Tetragonal Ag2TaNbO6 from first principles

This crystal was modelled from Li2TaNbO6 (P4/m; itself made from LiTaO3 by substitution) by replacing Li by Ag.

Method
We optimised the atoms and lattice with plane-wave PBE in our DFT code, keeping the symmetry. We then ran the hybrid HSE06@PBE (GPAW) and mBJ (VASP) on the result. For comparison we relaxed it with the machine-learned potential MACE-MPA-0.

Computing times, on virtual CPUs of a shared Intel Xeon (Granite Rapids) server
Method | k-points | One run
PBE (our DFT code) | 5×5×7 | 37 s on 1 CPU
mBJ (VASP) | 5×5×7 | not given
HSE06@PBE (GPAW) | 3×3×4 | not given
MACE-MPA-0 | n/a | under 1 s on 1 CPU
One run is the wall time to compute the 10-atom cell from scratch, at fixed geometry with those k-points, plus any analysis of its bands, orbitals and charges, which differs between methods.

A machine-learned potential finds that this structure, once disturbed, distorts and gains at least 8 meV per atom. The HSE06@PBE k-mesh misses a band edge, which was reached by a step of 0.21 eV along the PBE bands.

Structure
Tetragonal, P4/m (No. 83), with a = 5.589 Å, c = 3.994 Å
Ag 2f (0, 1/2, 1/2)
O 1b (0, 0, 1/2), 4j (0.204, 0.296, 0), 1d (1/2, 1/2, 1/2)
Nb 1a (0, 0, 0)
Ta 1c (1/2, 1/2, 0)

Properties
Property | Method and value
Band gap (eV) | PBE gives 1.36, HSE06@PBE gives 3.30, mBJ gives 1.54
Formation energy (eV/atom) | PBE gives −1.902, MACE-MPA-0 gives −2.030
Volume per atom (Å³) | PBE gives 12.47, MACE-MPA-0 gives 12.68
Bulk modulus (GPa) | PBE gives 166, MACE-MPA-0 gives 160
Harmonic-mean electron mass (m_e) | PBE gives 0.412, mBJ gives 0.557
Harmonic-mean hole mass (m_e) | PBE gives 0.81, mBJ gives 1.42
Shear modulus (GPa) | PBE gives 83, MACE-MPA-0 gives 79

In PBE the gap is direct; the valence edge is mainly Ag d and O p; the conduction edge is mainly Nb d and Ta d.

Stability
At 0 K, PBE finds it unstable, with imaginary vibration at the zone centre (down to 165i cm⁻¹).